Relaxed structures: Sc2Rh4ZnSn

In Sc2Rh4ZnSn, every Sn atom was replaced by Al, Ge, In or Pb. Each began in the structure of Sc2Rh4ZnSn, and the atoms and the lattice relaxed within its symmetry.

Sc2Rh4ZnSn (R-3m), relaxed in PBEsol:
{"group": "R-3m", "cell": {"a": 4.418, "c": 21.67}, "sites": [["Rh", "6c", 0, 0, 0.124], ["Rh", "6c", 0, 0, 0.374], ["Sc", "6c", 0, 0, 0.2534], ["Sn", "3b", 0, 0, 0.5], ["Zn", "3a", 0, 0, 0]]}

Sc2Rh4ZnSn (R-3m), relaxed in r2SCAN+rVV10:
{"group": "R-3m", "cell": {"a": 4.429, "c": 21.721}, "sites": [["Rh", "6c", 0, 0, 0.1241], ["Rh", "6c", 0, 0, 0.3741], ["Sc", "6c", 0, 0, 0.2534], ["Sn", "3b", 0, 0, 0.5], ["Zn", "3a", 0, 0, 0]]}

Sc2Rh4ZnSn (R-3m), relaxed in HSE06:
{"group": "R-3m", "cell": {"a": 4.441, "c": 21.767}, "sites": [["Rh", "6c", 0, 0, 0.1247], ["Rh", "6c", 0, 0, 0.3746], ["Sc", "6c", 0, 0, 0.2535], ["Sn", "3b", 0, 0, 0.5], ["Zn", "3a", 0, 0, 0]]}

Sc2Rh4ZnSn (R-3m), relaxed in HSEsol:
{"group": "R-3m", "cell": {"a": 4.401, "c": 21.572}, "sites": [["Rh", "6c", 0, 0, 0.1246], ["Rh", "6c", 0, 0, 0.3745], ["Sc", "6c", 0, 0, 0.2535], ["Sn", "3b", 0, 0, 0.5], ["Zn", "3a", 0, 0, 0]]}

Sc2Rh4ZnAl (R-3m), relaxed in PBEsol:
{"group": "R-3m", "cell": {"a": 4.348, "c": 21.307}, "sites": [["Al", "3b", 0, 0, 0.5], ["Rh", "6c", 0, 0, 0.1267], ["Rh", "6c", 0, 0, 0.3769], ["Sc", "6c", 0, 0, 0.2518], ["Zn", "3a", 0, 0, 0]]}

Sc2Rh4ZnAl (R-3m), relaxed in r2SCAN+rVV10:
{"group": "R-3m", "cell": {"a": 4.358, "c": 21.357}, "sites": [["Al", "3b", 0, 0, 0.5], ["Rh", "6c", 0, 0, 0.1267], ["Rh", "6c", 0, 0, 0.377], ["Sc", "6c", 0, 0, 0.2517], ["Zn", "3a", 0, 0, 0]]}

Sc2Rh4ZnAl (R-3m), relaxed in HSE06:
{"group": "R-3m", "cell": {"a": 4.374, "c": 21.39}, "sites": [["Al", "3b", 0, 0, 0.5], ["Rh", "6c", 0, 0, 0.127], ["Rh", "6c", 0, 0, 0.3774], ["Sc", "6c", 0, 0, 0.2516], ["Zn", "3a", 0, 0, 0]]}

Sc2Rh4ZnAl (R-3m), relaxed in HSEsol:
{"group": "R-3m", "cell": {"a": 4.336, "c": 21.207}, "sites": [["Al", "3b", 0, 0, 0.5], ["Rh", "6c", 0, 0, 0.1269], ["Rh", "6c", 0, 0, 0.3771], ["Sc", "6c", 0, 0, 0.2517], ["Zn", "3a", 0, 0, 0]]}

Sc2Rh4ZnGe (R-3m), relaxed in PBEsol:
{"group": "R-3m", "cell": {"a": 4.344, "c": 21.255}, "sites": [["Ge", "3b", 0, 0, 0.5], ["Rh", "6c", 0, 0, 0.1268], ["Rh", "6c", 0, 0, 0.3768], ["Sc", "6c", 0, 0, 0.252], ["Zn", "3a", 0, 0, 0]]}

Sc2Rh4ZnGe (R-3m), relaxed in r2SCAN+rVV10:
{"group": "R-3m", "cell": {"a": 4.354, "c": 21.312}, "sites": [["Ge", "3b", 0, 0, 0.5], ["Rh", "6c", 0, 0, 0.1268], ["Rh", "6c", 0, 0, 0.3767], ["Sc", "6c", 0, 0, 0.2519], ["Zn", "3a", 0, 0, 0]]}

Sc2Rh4ZnGe (R-3m), relaxed in HSE06:
{"group": "R-3m", "cell": {"a": 4.365, "c": 21.36}, "sites": [["Ge", "3b", 0, 0, 0.5], ["Rh", "6c", 0, 0, 0.1272], ["Rh", "6c", 0, 0, 0.3772], ["Sc", "6c", 0, 0, 0.2519], ["Zn", "3a", 0, 0, 0]]}

Sc2Rh4ZnGe (R-3m), relaxed in HSEsol:
{"group": "R-3m", "cell": {"a": 4.326, "c": 21.172}, "sites": [["Ge", "3b", 0, 0, 0.5], ["Rh", "6c", 0, 0, 0.1271], ["Rh", "6c", 0, 0, 0.3771], ["Sc", "6c", 0, 0, 0.252], ["Zn", "3a", 0, 0, 0]]}

Sc2Rh4ZnIn (R-3m), relaxed in PBEsol:
{"group": "R-3m", "cell": {"a": 4.42, "c": 21.699}, "sites": [["In", "3b", 0, 0, 0.5], ["Rh", "6c", 0, 0, 0.1225], ["Rh", "6c", 0, 0, 0.3731], ["Sc", "6c", 0, 0, 0.2526], ["Zn", "3a", 0, 0, 0]]}

Sc2Rh4ZnIn (R-3m), relaxed in r2SCAN+rVV10:
{"group": "R-3m", "cell": {"a": 4.431, "c": 21.748}, "sites": [["In", "3b", 0, 0, 0.5], ["Rh", "6c", 0, 0, 0.1226], ["Rh", "6c", 0, 0, 0.3732], ["Sc", "6c", 0, 0, 0.2526], ["Zn", "3a", 0, 0, 0]]}

Sc2Rh4ZnIn (R-3m), relaxed in HSE06:
{"group": "R-3m", "cell": {"a": 4.449, "c": 21.798}, "sites": [["In", "3b", 0, 0, 0.5], ["Rh", "6c", 0, 0, 0.1232], ["Rh", "6c", 0, 0, 0.3735], ["Sc", "6c", 0, 0, 0.2526], ["Zn", "3a", 0, 0, 0]]}

Sc2Rh4ZnIn (R-3m), relaxed in HSEsol:
{"group": "R-3m", "cell": {"a": 4.408, "c": 21.595}, "sites": [["In", "3b", 0, 0, 0.5], ["Rh", "6c", 0, 0, 0.1231], ["Rh", "6c", 0, 0, 0.3735], ["Sc", "6c", 0, 0, 0.2526], ["Zn", "3a", 0, 0, 0]]}

Sc2Rh4ZnPb (R-3m), relaxed in PBEsol:
{"group": "R-3m", "cell": {"a": 4.446, "c": 21.896}, "sites": [["Pb", "3b", 0, 0, 0.5], ["Rh", "6c", 0, 0, 0.1214], ["Rh", "6c", 0, 0, 0.3722], ["Sc", "6c", 0, 0, 0.2538], ["Zn", "3a", 0, 0, 0]]}

Sc2Rh4ZnPb (R-3m), relaxed in r2SCAN+rVV10:
{"group": "R-3m", "cell": {"a": 4.457, "c": 21.943}, "sites": [["Pb", "3b", 0, 0, 0.5], ["Rh", "6c", 0, 0, 0.1214], ["Rh", "6c", 0, 0, 0.3723], ["Sc", "6c", 0, 0, 0.2538], ["Zn", "3a", 0, 0, 0]]}

Sc2Rh4ZnPb (R-3m), relaxed in HSE06:
{"group": "R-3m", "cell": {"a": 4.47, "c": 21.975}, "sites": [["Pb", "3b", 0, 0, 0.5], ["Rh", "6c", 0, 0, 0.1223], ["Rh", "6c", 0, 0, 0.3728], ["Sc", "6c", 0, 0, 0.2539], ["Zn", "3a", 0, 0, 0]]}

Sc2Rh4ZnPb (R-3m), relaxed in HSEsol:
{"group": "R-3m", "cell": {"a": 4.429, "c": 21.772}, "sites": [["Pb", "3b", 0, 0, 0.5], ["Rh", "6c", 0, 0, 0.1222], ["Rh", "6c", 0, 0, 0.3728], ["Sc", "6c", 0, 0, 0.2538], ["Zn", "3a", 0, 0, 0]]}

Sc2Rh4ZnAl (R-3m), held on the lattice of Sc2Rh4ZnSn, relaxed in r2SCAN:
{"group": "R-3m", "cell": {"a": 4.444, "c": 21.8}, "sites": [["Al", "3b", 0, 0, 0.5], ["Rh", "6c", 0, 0, 0.127], ["Rh", "6c", 0, 0, 0.3773], ["Sc", "6c", 0, 0, 0.2516], ["Zn", "3a", 0, 0, 0]]}

Sc2Rh4ZnAl (R-3m), held on the lattice of Sc2Rh4ZnSn, relaxed in PBEsol:
{"group": "R-3m", "cell": {"a": 4.418, "c": 21.67}, "sites": [["Al", "3b", 0, 0, 0.5], ["Rh", "6c", 0, 0, 0.1269], ["Rh", "6c", 0, 0, 0.3771], ["Sc", "6c", 0, 0, 0.2517], ["Zn", "3a", 0, 0, 0]]}

Sc2Rh4ZnAl (R-3m), held on the lattice of Sc2Rh4ZnSn, relaxed in r2SCAN+rVV10:
{"group": "R-3m", "cell": {"a": 4.429, "c": 21.72}, "sites": [["Al", "3b", 0, 0, 0.5], ["Rh", "6c", 0, 0, 0.1269], ["Rh", "6c", 0, 0, 0.3772], ["Sc", "6c", 0, 0, 0.2516], ["Zn", "3a", 0, 0, 0]]}

Sc2Rh4ZnAl (R-3m), held on the lattice of Sc2Rh4ZnSn, relaxed in HSE06:
{"group": "R-3m", "cell": {"a": 4.441, "c": 21.767}, "sites": [["Al", "3b", 0, 0, 0.5], ["Rh", "6c", 0, 0, 0.1273], ["Rh", "6c", 0, 0, 0.3776], ["Sc", "6c", 0, 0, 0.2515], ["Zn", "3a", 0, 0, 0]]}

Sc2Rh4ZnAl (R-3m), held on the lattice of Sc2Rh4ZnSn, relaxed in HSEsol:
{"group": "R-3m", "cell": {"a": 4.401, "c": 21.57}, "sites": [["Al", "3b", 0, 0, 0.5], ["Rh", "6c", 0, 0, 0.1271], ["Rh", "6c", 0, 0, 0.3773], ["Sc", "6c", 0, 0, 0.2516], ["Zn", "3a", 0, 0, 0]]}
